Trigonal Mg2PbZnTe4 from first principles

Mg2PbZnTe4 was derived from Mg2HgZnTe4 (R3m; itself made from ZnTe by substitution) by replacing Hg by Pb.

Structure relaxed by PBE in the program VASP. Also run on that structure: the hybrid PBE0 (VASP) and r2SCAN (VASP). Relaxed separately: the machine-learned potential MACE-MPA-0.

Computing times, on virtual CPUs of a shared server
Method | k-points | One run
PBE (VASP) | 6×6×6 | 2.9 min on 1 CPU
r2SCAN (VASP) | 6×6×6 | 9.5 min on 2 CPUs
PBE0 (VASP) | 3×3×3 | 7.6 min on 2 CPUs
MACE-MPA-0 | n/a | under 1 s on 1 CPU
One run is the wall time to compute the 8-atom cell from scratch, at fixed geometry with those k-points, plus any analysis of its bands, orbitals and charges, which differs between methods.

A machine-learned potential finds that this structure, once disturbed, distorts and gains at least 44 meV per atom. The PBE0 k-mesh misses a band edge, which was reached by a step of 0.56 eV along the PBE bands. Spin-orbit coupling is left out of the properties listed below, though the crystal holds Pb and Te. In PBE, the valence edge lies off the points of symmetry and was only roughly located, which at times puts the hole mass 10% or more off.

The crystal is trigonal (R3m). Its primitive cell in extended XYZ format, in Å:
8
Lattice="4.5678 0 0 -2.2839 -3.9558 0 0 2.6372 -16.0312" pbc="T T T"
Mg 2.284 -1.319 -10.319
Mg 2.284 1.319 -14.085
Zn 0 -2.637 -1.677
Te 0 0 -2.49
Te 2.284 -1.319 -7.47
Te 2.284 1.319 -11.229
Te 0 0 -14.995
Pb 0 0 -5.868

Mg has 4 Te at 2.79 to 2.86 Å; Zn has 4 Te at 2.71 to 2.76 Å.

Property | Method and value
Band gap (eV) | PBE gives 1.25, PBE0 gives 2.43, r2SCAN gives 1.46
Formation energy (eV/atom) | PBE gives −0.578, MACE-MPA-0 gives −0.605
Volume per atom (Å³) | PBE gives 36.21, MACE-MPA-0 gives 36.34
Harmonic-mean hole mass (m_e) | PBE gives 0.94

In PBE the gap is indirect; the valence edge is mainly Te p; the conduction edge is mainly Pb p and Te p.

At 0 K, MACE-MPA-0 finds a vibration that is very soft or unstable.